Computed properties of Mn6ZnGaC2 (P4/mmm)

The starting structure is that of Mn3ZnC (Pm-3m), with half of the Zn replaced by Ga in one ordered arrangement.

The geometry is from PBEsol (VASP, 520 eV cutoff) under symmetry constraints. Single-point runs followed with SCAN (GPAW). Values from the machine-learned potential MACE-MPA-0 follow a separate relaxation.

Computing times, on virtual CPUs of a shared server
Method | k-points | One run
PBEsol (VASP) | 8×8×4 | not given
SCAN (GPAW) | 8×8×4 | 15 min on 8 CPUs
MACE-MPA-0 | n/a | under 1 s on 1 CPU
One run is the wall time to compute the 10-atom cell from scratch, at fixed geometry with those k-points, plus any analysis of its bands, orbitals and charges, which differs between methods.

The density of states is a broadened average over interpolated bands, and can be 20% or more from the value at the Fermi level itself. The formation energy's elemental references include diamond-cubic C and antiferromagnetic fcc Mn. The spins were started parallel, and another order may lie lower.

data_Mn6ZnGaC2
_symmetry_space_group_name_H-M 'P4/mmm'
_symmetry_Int_Tables_number 123
_cell_length_a 3.77
_cell_length_b 3.77
_cell_length_c 7.592
_cell_angle_alpha 90
_cell_angle_beta 90
_cell_angle_gamma 90
loop_
_atom_site_label
_atom_site_fract_x
_atom_site_fract_y
_atom_site_fract_z
C1 0.5 0.5 0.2495
Mn1 0.5 0.5 0
Mn2 0 0.5 0.2413
Mn3 0.5 0.5 0.5
Zn1 0 0 0.5
Ga1 0 0 0

Property | PBEsol | MACE-MPA-0 | SCAN
Formation energy (eV/atom) | −0.120 | −0.136 | n/a
Spin moment per atom (μB) | 0.96 | n/a | 1.33
Volume per atom (Å³) | 10.79 | 11.56 | n/a
Bulk modulus (GPa) | n/a | 157 | n/a
Density of states at E_F (states/eV per atom) | 0.84 | n/a | 0.62

It has no band gap in PBEsol, and the states at the Fermi level are mainly Mn d.

At 0 K, MACE-MPA-0 finds no imaginary vibration in a supercell of 40 atoms.